Relaxed structures: Pb2SSe

In Pb2SSe, every Pb atom was replaced by Mg, Zn or Cd. Each began in the structure of Pb2SSe, and the atoms and the lattice relaxed within its symmetry.

Zn2SSe (R-3m), unstable to distortion according to a learned potential, relaxed in PBEsol (VASP):
{"group": "R-3m", "cell": {"a": 3.628, "c": 17.963}, "sites": [["S", "3a", 0, 0, 0], ["Se", "3b", 0, 0, 0.5], ["Zn", "6c", 0, 0, 0.2542]]}

Cd2SSe (R-3m), relaxed in PBEsol (VASP):
{"group": "R-3m", "cell": {"a": 3.901, "c": 19.156}, "sites": [["Cd", "6c", 0, 0, 0.2533], ["S", "3a", 0, 0, 0], ["Se", "3b", 0, 0, 0.5]]}

Cd2SSe (R-3m), relaxed in LDA (GPAW):
{"group": "R-3m", "cell": {"a": 3.848, "c": 18.898}, "sites": [["Cd", "6c", 0, 0, 0.2533], ["S", "3a", 0, 0, 0], ["Se", "3b", 0, 0, 0.5]]}
